Relaxed structures from a DFT study of Nb on Al's site in AlN (P63mc)

They can include metastable forms and reference structures, such as a clean host or a free molecule. Learned potentials proposed many of the starting structures, and made any amorphous part.

A periodic cell (Al31N32Nb, net moment 2 μB), relaxed in DD-RSH-CAM:
64
Lattice="7.7677 2.6908 -4.9791 -1.5535 8.0724 -4.9791 7.7677 2.6908 4.9791" pbc="T T T"
N 4.657 9.873 -8.045
N 7.774 9.863 -8.038
Al 3.115 8.969 -7.455
Al 6.209 8.982 -7.46
N 4.675 6.27 -5.554
N 7.763 6.495 -5.614
N 3.146 8.963 -5.562
N 6.206 9.005 -5.567
N 9.34 8.995 -5.563
N 10.861 11.63 -5.563
Nb 7.767 4.484 -5.216
Al 0.041 7.13 -4.954
Al 3.114 7.17 -4.975
Al 6.192 7.234 -4.954
Al 9.337 7.226 -4.956
Al 4.667 9.875 -4.972
Al 7.773 9.863 -4.98
Al 10.876 9.865 -4.961
Al 12.392 12.517 -4.956
N 1.565 4.494 -3.083
N 4.65 4.484 -3.059
N 10.88 4.48 -3.059
N 3.11 7.173 -3.081
N 6.209 7.184 -3.058
N 9.313 7.175 -3.065
N 12.402 7.185 -3.087
N 7.772 9.845 -3.088
N 4.658 9.85 -3.083
N 10.873 9.866 -3.061
N 13.96 9.884 -3.087
N 7.765 4.486 -3.002
Al 3.1 3.581 -2.476
Al 6.217 3.597 -2.47
Al 9.312 3.592 -2.468
Al -0.006 3.657 -2.508
Al 1.566 6.282 -2.478
Al 4.659 6.279 -2.483
Al 7.761 6.271 -2.47
Al 10.861 6.275 -2.481
Al 3.109 8.955 -2.478
Al 6.216 8.978 -2.476
Al 9.324 8.962 -2.476
Al 12.428 8.969 -2.478
N 1.744 0.786 -0.636
N 3.094 3.578 -0.575
N 6.203 3.596 -0.553
N 9.316 3.59 -0.553
N 13.791 6.173 -0.635
N 4.655 6.281 -0.586
N 7.754 6.282 -0.553
N 10.839 6.266 -0.588
N 9.346 8.938 -0.583
N 6.216 8.984 -0.575
Al 3.167 1.781 0.025
Al 4.646 4.493 0.002
Al 7.761 4.488 0.035
Al 10.879 4.481 0
Al 6.199 7.183 0.002
Al 9.316 7.164 0.007
Al 12.365 7.164 0.025
N 10.894 4.49 1.891
N 7.764 4.486 2.017
Al 6.15 3.557 2.471
Al 9.38 3.553 2.468

A periodic cell (Al31N32Nb, charge -1, net moment 3 μB), relaxed in DD-RSH-CAM:
64
Lattice="7.7677 2.6908 -4.9791 -1.5535 8.0724 -4.9791 7.7677 2.6908 4.9791" pbc="T T T"
N 4.656 9.865 -8.032
N 7.784 9.855 -8.02
Al 3.115 8.973 -7.459
Al 6.214 8.981 -7.458
N 4.65 6.286 -5.556
N 7.758 6.477 -5.604
N 3.162 8.969 -5.563
N 6.212 9.002 -5.566
N 9.352 8.991 -5.559
N 10.89 11.639 -5.555
Nb 7.782 4.341 -5.104
Al -0.036 7.194 -4.955
Al 3.089 7.18 -4.975
Al 6.202 7.214 -4.97
Al 9.319 7.211 -4.965
Al 4.677 9.873 -4.976
Al 7.782 9.857 -4.984
Al 10.883 9.876 -4.961
Al 12.468 12.585 -4.962
N 1.56 4.486 -3.073
N 4.652 4.486 -3.066
N 10.884 4.483 -3.061
N 3.108 7.177 -3.077
N 6.206 7.179 -3.073
N 9.309 7.184 -3.066
N 12.389 7.195 -3.102
N 7.77 9.844 -3.097
N 4.659 9.853 -3.092
N 10.866 9.868 -3.059
N 13.959 9.875 -3.08
N 7.77 4.506 -2.919
Al -0.009 3.63 -2.474
Al 3.102 3.582 -2.48
Al 6.224 3.59 -2.472
Al 9.314 3.585 -2.464
Al 1.567 6.276 -2.474
Al 4.66 6.281 -2.488
Al 7.759 6.288 -2.457
Al 10.854 6.282 -2.481
Al 3.119 8.963 -2.464
Al 6.214 8.97 -2.487
Al 9.313 8.969 -2.459
Al 12.419 8.972 -2.475
N 1.834 0.794 -0.691
N 13.703 6.187 -0.686
N 3.102 3.588 -0.581
N 6.2 3.594 -0.551
N 4.652 6.276 -0.59
N 10.811 6.277 -0.591
N 6.215 8.923 -0.608
N 9.314 8.947 -0.567
N 9.335 3.584 -0.548
N 7.751 6.279 -0.544
Al 3.186 1.792 0.014
Al 4.644 4.496 -0.003
Al 7.769 4.482 0.019
Al 10.902 4.488 -0.01
Al 6.198 7.169 0.007
Al 9.296 7.177 0.017
Al 12.346 7.178 0.008
N 10.905 4.5 1.873
N 7.765 4.478 1.99
Al 6.146 3.567 2.462
Al 9.387 3.561 2.453

A periodic cell (Al31N32Nb, charge -2, net moment 4 μB), relaxed in DD-RSH-CAM:
64
Lattice="7.7677 2.6908 -4.9791 -1.5535 8.0724 -4.9791 7.7677 2.6908 4.9791" pbc="T T T"
N 4.638 9.849 -8.008
N 7.776 9.863 -8.012
Al 3.09 8.975 -7.443
Al 6.207 8.975 -7.436
N 4.606 6.312 -5.583
N 7.808 6.492 -5.647
N 3.127 8.98 -5.554
N 6.214 8.973 -5.551
N 9.351 8.994 -5.552
N 10.879 11.632 -5.545
Al 4.663 4.518 -4.957
Al 6.222 7.118 -4.962
Al -0.06 7.233 -4.951
Al 3.074 7.195 -4.971
Al 9.327 7.206 -4.965
Al 7.774 9.847 -4.967
Al 4.67 9.854 -4.992
Al 10.875 9.877 -4.957
Al 12.459 12.58 -4.951
Nb 7.575 4.38 -4.95
N 1.559 4.499 -3.08
N 3.103 7.184 -3.069
N 6.207 7.184 -3.053
N 9.308 7.195 -3.057
N 12.38 7.21 -3.123
N 4.659 9.839 -3.117
N 7.759 9.858 -3.08
N 10.847 9.877 -3.061
N 13.951 9.881 -3.082
N 4.625 4.487 -3.033
N 10.89 4.493 -3.048
N 7.813 4.514 -2.779
Al -0.006 3.627 -2.494
Al 3.089 3.59 -2.473
Al 6.228 3.602 -2.487
Al 1.56 6.278 -2.467
Al 4.659 6.281 -2.482
Al 10.864 6.295 -2.459
Al 3.123 8.976 -2.456
Al 6.205 8.974 -2.489
Al 9.302 8.982 -2.451
Al 12.404 8.982 -2.485
Al 9.341 3.584 -2.426
Al 7.76 6.301 -2.433
N 13.65 6.111 -0.779
N 1.758 0.846 -0.664
N 3.101 3.594 -0.577
N 4.652 6.287 -0.587
N 10.822 6.3 -0.572
N 6.209 8.939 -0.605
N 9.295 8.973 -0.56
N 6.193 3.585 -0.544
N 9.353 3.575 -0.524
N 7.752 6.307 -0.527
Al 3.136 1.802 0.018
Al 4.641 4.497 -0.019
Al 7.77 4.488 -0.021
Al 10.904 4.506 0.006
Al 6.196 7.184 0.01
Al 9.305 7.197 0.021
N 7.749 4.486 1.938
N 10.886 4.507 1.89
Al 6.142 3.564 2.405
Al 9.347 3.586 2.483

A periodic cell (Al31N32Nb, charge -3, net moment 5 μB), relaxed in DD-RSH-CAM:
64
Lattice="7.7677 2.6908 -4.9791 -1.5535 8.0724 -4.9791 7.7677 2.6908 4.9791" pbc="T T T"
N 7.777 9.817 -8.014
N 4.631 9.857 -8.043
Al 6.194 8.969 -7.457
Al 3.068 8.979 -7.437
N 0.455 8.696 -5.731
N 4.61 6.297 -5.561
N 7.683 6.517 -5.639
N 6.183 9.014 -5.572
N 9.35 8.952 -5.551
N 10.895 11.628 -5.551
N 3.163 8.987 -5.545
Nb 8.007 4.333 -5.062
Al -0.028 7.149 -4.95
Al 9.287 7.102 -4.97
Al 3.049 7.198 -4.978
Al 6.164 7.217 -4.984
Al 7.776 9.843 -5.004
Al 4.659 9.889 -4.964
Al 10.867 9.86 -4.958
Al 12.466 12.607 -4.97
N 1.543 4.468 -3.078
N 4.621 4.494 -3.085
N 3.088 7.176 -3.069
N 6.178 7.189 -3.085
N 9.305 7.19 -3.065
N 12.391 7.199 -3.09
N 7.745 9.84 -3.126
N 4.66 9.868 -3.077
N 10.845 9.873 -3.056
N 13.934 9.872 -3.091
N 10.913 4.485 -3.035
N 7.709 4.508 -2.788
Al 3.082 3.571 -2.489
Al 6.174 3.582 -2.484
Al 9.301 3.589 -2.528
Al 1.552 6.246 -2.458
Al 4.645 6.277 -2.492
Al 7.743 6.3 -2.484
Al 10.856 6.28 -2.479
Al 3.126 8.971 -2.458
Al 6.207 8.984 -2.488
Al 9.284 8.983 -2.459
Al 12.402 8.974 -2.476
N 13.723 6.217 -0.659
N 3.137 3.611 -0.607
N 6.156 3.576 -0.588
N 9.353 3.559 -0.602
N 4.647 6.276 -0.593
N 7.739 6.319 -0.588
N 10.811 6.267 -0.594
N 6.199 8.915 -0.607
N 9.324 8.896 -0.567
Al 7.753 4.482 -0.147
Al 3.107 1.815 0.029
Al 4.649 4.494 0.006
Al 10.889 4.473 -0.024
Al 9.291 7.149 0.015
Al 6.192 7.165 0.006
Al 12.357 7.182 -0.004
N 7.72 4.502 1.735
N 10.877 4.501 1.853
Al 6.222 3.605 2.497
Al 9.288 3.596 2.473
Al 7.747 6.248 2.496

A periodic cell (Al31N32Nb, charge -4, net moment 4 μB), relaxed in DD-RSH-CAM:
64
Lattice="7.7677 2.6908 -4.9791 -1.5535 8.0724 -4.9791 7.7677 2.6908 4.9791" pbc="T T T"
N 4.621 9.825 -8.005
N 7.8 9.731 -7.942
Al 6.201 8.938 -7.433
Al 3.049 8.969 -7.424
N 7.755 6.47 -5.737
N 4.611 6.296 -5.568
N 6.164 8.95 -5.555
N 9.379 8.924 -5.535
N 3.045 8.968 -5.527
N 10.934 11.617 -5.535
Al 7.778 9.809 -5.053
Al 4.717 4.493 -4.97
Al 6.225 7.106 -4.97
Al 9.29 7.089 -4.95
Al 3.06 7.191 -4.959
Al 4.611 9.828 -4.969
Al 10.88 9.852 -4.952
Al -0.096 7.352 -4.907
Al 12.478 12.611 -4.95
Nb 7.841 4.432 -4.655
N 7.759 9.81 -3.177
N 1.579 4.459 -3.101
N 4.618 4.472 -3.054
N 3.116 7.159 -3.054
N 6.194 7.202 -3.054
N 12.392 7.214 -3.105
N 4.686 9.84 -3.101
N 10.845 9.873 -3.055
N 13.92 9.863 -3.105
N 11.001 4.508 -2.961
N 9.328 7.214 -3.027
Al 9.331 3.572 -2.61
Al 3.085 3.549 -2.488
Al 4.671 6.261 -2.482
Al 10.887 6.289 -2.454
Al 6.227 8.991 -2.488
Al 12.398 8.976 -2.478
Al 6.163 3.556 -2.444
N 7.706 4.509 -2.42
Al 1.579 6.21 -2.439
Al 7.76 6.322 -2.444
Al 3.17 8.964 -2.438
Al 9.284 9.004 -2.445
N 1.684 0.809 -0.965
N 13.8 6.176 -0.757
N 9.402 3.53 -0.58
N 3.096 3.573 -0.598
N 4.663 6.266 -0.588
N 10.857 6.315 -0.576
N 6.211 8.969 -0.598
N 6.109 3.522 -0.537
N 7.762 6.386 -0.537
N 9.282 9.006 -0.549
Al 7.758 4.479 -0.303
Al 10.92 4.487 -0.074
Al 4.617 4.465 0.001
Al 6.2 7.206 0.001
Al 9.32 7.22 0.009
Al 2.893 1.771 0.074
N 7.729 4.497 1.725
N 10.91 4.504 1.802
Al 9.303 3.587 2.248
Al 6.207 3.591 2.405
Al 7.752 6.268 2.405

A periodic cell (Al31N32Nb, charge -2), relaxed in DD-RSH-CAM:
64
Lattice="7.7677 2.6908 -4.9791 -1.5535 8.0724 -4.9791 7.7677 2.6908 4.9791" pbc="T T T"
N 4.647 9.846 -8.031
N 7.763 9.843 -8.028
Al 3.097 8.962 -7.44
Al 6.204 8.958 -7.45
N 7.75 6.599 -5.587
N 6.188 9.015 -5.561
N 9.349 8.996 -5.553
N 10.856 11.605 -5.552
Nb 7.758 4.478 -5.515
N 4.654 6.271 -5.534
N 3.15 8.964 -5.549
Al 3.094 7.172 -4.965
Al 4.662 9.893 -4.968
Al 7.767 9.863 -4.984
Al 0.03 7.131 -4.941
Al 6.186 7.237 -4.936
Al 9.322 7.218 -4.939
Al 10.875 9.854 -4.942
Al 12.382 12.518 -4.938
N 1.543 4.483 -3.084
N 7.75 4.484 -3.052
N 3.091 7.174 -3.07
N 9.322 7.181 -3.052
N 12.405 7.178 -3.092
N 7.771 9.842 -3.097
N 4.647 9.861 -3.084
N 13.958 9.87 -3.093
N 4.613 4.484 -3.043
N 10.884 4.484 -3.048
N 6.182 7.201 -3.043
N 10.878 9.854 -3.041
Al 3.059 3.559 -2.465
Al 6.218 3.599 -2.523
Al 9.285 3.598 -2.52
Al 1.547 6.261 -2.465
Al 4.644 6.277 -2.477
Al 7.75 6.253 -2.523
Al 10.87 6.276 -2.47
Al 12.453 8.944 -2.458
Al 3.11 8.967 -2.465
Al 6.206 9.009 -2.465
Al 9.313 8.966 -2.462
Al -0.019 3.585 -2.447
N 1.828 0.727 -0.629
N 3.089 3.575 -0.565
N 6.185 3.591 -0.604
N 9.322 3.576 -0.605
N 13.685 6.116 -0.606
N 4.648 6.274 -0.581
N 7.74 6.285 -0.604
N 10.812 6.261 -0.581
N 9.337 8.918 -0.57
N 6.206 8.975 -0.565
Al 3.151 1.773 0.038
Al 4.65 4.48 0.003
Al 7.757 4.48 -0.018
Al 10.867 4.469 -0.004
Al 9.288 7.144 0.011
Al 6.203 7.17 0.002
Al 12.35 7.152 0.044
N 7.77 4.475 1.847
N 10.888 4.478 1.882
Al 6.199 3.59 2.534
Al 9.328 3.572 2.509

A periodic cell (Al31N32Nb, charge -4), relaxed in DD-RSH-CAM:
64
Lattice="7.7677 2.6908 -4.9791 -1.5535 8.0724 -4.9791 7.7677 2.6908 4.9791" pbc="T T T"
N 4.607 9.811 -7.997
N 7.827 9.704 -7.925
Al 6.204 8.947 -7.45
Al 3.036 8.96 -7.417
N 7.698 6.426 -5.729
N 4.607 6.298 -5.564
N 6.161 8.972 -5.567
N 9.38 8.895 -5.529
N 3.043 8.976 -5.525
N 10.958 11.629 -5.529
Al 7.792 9.802 -5.061
Al 3.038 7.204 -4.955
Al 6.202 7.165 -5.018
Al 4.598 9.835 -4.969
Al 10.879 9.851 -4.955
Al 9.262 6.99 -4.936
Al -0.174 7.402 -4.883
Al 12.542 12.676 -4.941
Nb 7.884 4.409 -4.466
N 7.763 9.822 -3.19
N 1.576 4.439 -3.105
N 4.642 4.469 -3.097
N 6.21 7.183 -3.097
N 12.395 7.212 -3.111
N 4.702 9.854 -3.101
N 10.849 9.872 -3.055
N 13.922 9.862 -3.114
N 3.126 7.153 -3.049
N 9.336 7.237 -3.014
N 11.036 4.497 -2.944
Al 9.403 3.529 -2.579
Al 3.093 3.542 -2.508
N 7.678 4.52 -2.516
Al 4.679 6.257 -2.499
Al 10.88 6.283 -2.47
Al 6.238 8.988 -2.508
Al 12.396 8.977 -2.483
Al 6.125 3.513 -2.423
Al 1.598 6.185 -2.428
Al 7.781 6.372 -2.43
Al 3.2 8.959 -2.429
Al 9.285 9.021 -2.438
N 1.692 0.807 -0.95
N 13.814 6.247 -0.742
N 9.391 3.536 -0.606
N 3.118 3.588 -0.632
N 4.669 6.263 -0.603
N 10.838 6.307 -0.588
N 6.209 8.945 -0.631
N 6.127 3.539 -0.546
N 7.757 6.36 -0.55
N 9.273 9.006 -0.546
Al 7.764 4.475 -0.245
Al 10.931 4.479 -0.083
Al 4.615 4.473 -0.004
Al 6.192 7.204 -0.006
Al 9.307 7.228 0.007
Al 12.421 7.175 -0.039
Al 2.811 1.819 0.099
N 7.735 4.493 1.727
N 10.902 4.495 1.789
Al 9.304 3.588 2.278
Al 6.213 3.604 2.425
Al 7.743 6.257 2.42

A periodic cell (Al31N32Nb, charge -4, net moment 2 μB), relaxed in DD-RSH-CAM:
64
Lattice="7.7677 2.6908 -4.9791 -1.5535 8.0724 -4.9791 7.7677 2.6908 4.9791" pbc="T T T"
N 4.619 9.838 -8.009
N 7.806 9.733 -7.947
Al 3.046 8.978 -7.415
Al 6.199 8.96 -7.448
N 7.655 6.444 -5.728
N 4.602 6.3 -5.558
N 6.151 8.991 -5.567
N 9.367 8.885 -5.519
N 3.046 8.978 -5.518
N 10.946 11.611 -5.518
Al 7.793 9.805 -5.057
Al 6.181 7.197 -5.01
Al 4.594 9.851 -4.956
Al 9.259 6.891 -4.89
Al 3.047 7.209 -4.945
Al -0.071 7.302 -4.906
Al 10.866 9.832 -4.949
Al 12.487 12.63 -4.948
Nb 7.976 4.381 -4.726
N 7.763 9.82 -3.18
N 1.566 4.451 -3.097
N 4.656 4.48 -3.105
N 6.216 7.175 -3.098
N 12.396 7.223 -3.098
N 4.702 9.846 -3.082
N 13.914 9.878 -3.114
N 3.119 7.153 -3.042
N 9.347 7.247 -2.977
N 10.85 9.885 -3.046
N 11.047 4.515 -2.907
Al 9.357 3.593 -2.628
Al 3.103 3.561 -2.509
N 7.673 4.5 -2.512
Al 4.681 6.259 -2.494
Al 7.801 6.309 -2.468
Al 10.883 6.294 -2.452
Al 6.245 8.977 -2.5
Al 12.395 8.987 -2.477
Al 6.152 3.541 -2.426
Al 1.579 6.198 -2.412
Al 3.191 8.954 -2.418
Al 9.292 9.019 -2.442
N 1.697 0.764 -0.95
N 13.786 6.227 -0.72
N 9.388 3.536 -0.597
N 3.151 3.604 -0.65
N 4.669 6.272 -0.6
N 10.83 6.306 -0.57
N 7.752 6.365 -0.553
N 6.213 8.958 -0.613
N 6.122 3.542 -0.532
N 9.284 9.002 -0.539
Al 7.761 4.476 -0.277
Al 10.919 4.475 -0.084
Al 4.622 4.484 0.002
Al 6.193 7.202 -0.008
Al 9.299 7.215 0.009
Al 12.399 7.175 -0.028
Al 2.837 1.846 0.127
N 7.728 4.497 1.748
N 10.901 4.502 1.798
Al 9.304 3.586 2.259
Al 6.201 3.601 2.43
Al 7.729 6.272 2.414

A periodic cell (Al31N32Nb, charge -3, net moment 1 μB), relaxed in DD-RSH-CAM:
64
Lattice="7.7677 2.6908 -4.9791 -1.5535 8.0724 -4.9791 7.7677 2.6908 4.9791" pbc="T T T"
N 4.648 9.848 -8.035
N 7.763 9.848 -8.032
Al 3.096 8.969 -7.455
Al 6.204 8.965 -7.463
N 7.752 6.547 -5.574
N 3.179 8.973 -5.562
N 6.205 9.005 -5.574
N 9.356 8.983 -5.565
N 10.879 11.606 -5.55
Nb 7.763 4.364 -5.494
N 4.627 6.288 -5.537
Al -0.067 7.205 -4.967
Al 3.063 7.189 -4.975
Al 4.681 9.889 -4.98
Al 7.781 9.857 -5
Al 12.464 12.579 -4.962
Al 6.189 7.22 -4.948
Al 9.319 7.203 -4.948
Al 10.88 9.859 -4.949
N 1.535 4.486 -3.076
N 3.087 7.182 -3.076
N 6.18 7.208 -3.059
N 9.327 7.184 -3.059
N 12.413 7.179 -3.101
N 7.784 9.83 -3.124
N 4.643 9.854 -3.106
N 13.955 9.863 -3.081
N 4.606 4.496 -3.044
N 7.751 4.499 -3.013
N 10.891 4.493 -3.048
N 10.875 9.853 -3.045
Al 3.061 3.56 -2.472
Al 6.22 3.599 -2.54
Al 9.285 3.601 -2.53
Al 1.545 6.269 -2.479
Al 4.645 6.289 -2.481
Al 7.747 6.267 -2.524
Al 10.877 6.285 -2.464
Al 12.446 8.94 -2.455
Al 3.118 8.975 -2.455
Al 6.207 9.033 -2.455
Al 9.309 8.967 -2.454
Al -0.027 3.574 -2.439
N 1.938 0.751 -0.669
N 3.103 3.585 -0.573
N 6.194 3.588 -0.612
N 9.34 3.571 -0.613
N 13.554 6.121 -0.628
N 4.641 6.26 -0.586
N 7.734 6.271 -0.607
N 10.766 6.277 -0.581
N 6.202 8.875 -0.58
N 9.301 8.93 -0.565
Al 3.193 1.795 0.035
Al 4.66 4.477 0
Al 7.772 4.476 -0.03
Al 10.89 4.48 -0.016
Al 6.198 7.13 0.009
Al 9.254 7.16 0.015
Al 12.302 7.176 0.042
N 7.79 4.5 1.832
N 10.888 4.485 1.865
Al 9.321 3.551 2.503
Al 6.225 3.574 2.555

A periodic cell (Al31N32Nb, charge -3, net moment 3 μB), relaxed in DD-RSH-CAM:
64
Lattice="7.7677 2.6908 -4.9791 -1.5535 8.0724 -4.9791 7.7677 2.6908 4.9791" pbc="T T T"
N 7.771 9.839 -8.029
N 4.632 9.862 -8.043
Al 3.078 8.977 -7.45
Al 6.191 8.979 -7.471
N 7.691 6.536 -5.655
N 0.456 8.759 -5.708
N 4.602 6.307 -5.556
N 3.171 8.992 -5.561
N 6.192 9.012 -5.583
N 9.357 8.955 -5.568
N 10.892 11.629 -5.553
Nb 7.911 4.297 -5.197
Al 4.541 4.515 -4.952
Al 9.292 7.102 -4.975
Al 3.043 7.208 -4.986
Al 6.168 7.217 -4.975
Al 7.785 9.832 -5.018
Al 4.668 9.886 -4.974
Al 10.87 9.861 -4.962
Al 12.489 12.617 -4.979
N 1.547 4.488 -3.089
N 4.613 4.501 -3.059
N 3.088 7.181 -3.079
N 6.183 7.202 -3.076
N 9.314 7.169 -3.07
N 12.421 7.18 -3.081
N 4.641 9.85 -3.098
N 7.781 9.809 -3.149
N 10.856 9.863 -3.059
N 13.931 9.873 -3.094
N 10.897 4.486 -3.035
N 7.727 4.488 -2.916
Al -0.027 3.631 -2.492
Al 3.079 3.567 -2.487
Al 6.193 3.592 -2.497
Al 9.291 3.595 -2.516
Al 1.553 6.265 -2.473
Al 4.646 6.289 -2.488
Al 7.743 6.273 -2.506
Al 10.87 6.279 -2.471
Al 3.116 8.969 -2.461
Al 6.21 9.03 -2.46
Al 9.302 8.956 -2.472
Al 12.411 8.959 -2.47
N 3.143 3.609 -0.604
N 6.196 3.594 -0.574
N 9.338 3.566 -0.587
N 13.624 6.217 -0.617
N 4.64 6.264 -0.59
N 7.737 6.278 -0.591
N 10.783 6.272 -0.587
N 6.199 8.862 -0.589
N 9.304 8.915 -0.578
Al 3.14 1.828 0.032
Al 4.66 4.487 0.013
Al 7.771 4.484 -0.032
Al 10.893 4.478 -0.018
Al 6.186 7.133 0.003
Al 9.271 7.162 0.002
Al 7.699 9.875 -0.003
N 7.768 4.54 1.879
N 10.869 4.486 1.86
Al 9.306 3.511 2.483
Al 6.259 3.547 2.562

A periodic cell (Al31N32Nb, charge -1, net moment 1 μB), relaxed in DD-RSH-CAM:
64
Lattice="7.7677 2.6908 -4.9791 -1.5535 8.0724 -4.9791 7.7677 2.6908 4.9791" pbc="T T T"
N 4.653 9.866 -8.035
N 7.78 9.855 -8.026
Al 6.211 8.976 -7.455
Al 3.111 8.971 -7.447
N 7.751 6.541 -5.601
N 3.155 8.967 -5.554
N 6.202 9.013 -5.565
N 9.351 8.994 -5.556
N 10.868 11.625 -5.555
N 4.666 6.277 -5.547
Nb 7.798 4.418 -5.385
Al 3.109 7.175 -4.969
Al 4.671 9.886 -4.973
Al 7.775 9.86 -4.984
Al 10.878 9.865 -4.951
Al 4.585 4.478 -4.942
Al 0.037 7.139 -4.94
Al 6.197 7.235 -4.943
Al 9.319 7.214 -4.946
Al 12.394 12.541 -4.943
N 1.562 4.488 -3.08
N 3.107 7.175 -3.074
N 9.318 7.178 -3.058
N 12.404 7.187 -3.091
N 7.776 9.842 -3.095
N 4.659 9.852 -3.085
N 13.961 9.879 -3.086
N 4.64 4.488 -3.047
N 7.767 4.481 -3.022
N 10.889 4.482 -3.047
N 6.201 7.193 -3.047
N 10.873 9.866 -3.05
Al -0.003 3.638 -2.467
Al 3.092 3.575 -2.47
Al 6.232 3.602 -2.493
Al 9.298 3.598 -2.484
Al 1.566 6.272 -2.468
Al 4.658 6.281 -2.476
Al 7.761 6.254 -2.499
Al 10.866 6.278 -2.474
Al 3.115 8.96 -2.468
Al 6.217 8.992 -2.467
Al 9.321 8.961 -2.468
Al 12.434 8.965 -2.471
N 1.818 0.762 -0.647
N 3.094 3.581 -0.57
N 6.198 3.6 -0.568
N 9.321 3.588 -0.563
N 13.719 6.165 -0.633
N 4.654 6.285 -0.581
N 7.747 6.289 -0.572
N 10.824 6.27 -0.584
N 9.342 8.934 -0.574
N 6.215 8.991 -0.568
Al 3.174 1.788 0.038
Al 4.648 4.494 0.002
Al 7.76 4.491 0.023
Al 10.881 4.482 -0.004
Al 6.203 7.185 0.005
Al 9.302 7.16 0.01
N 10.897 4.489 1.884
N 7.763 4.493 1.962
Al 6.168 3.555 2.497
Al 9.369 3.552 2.474
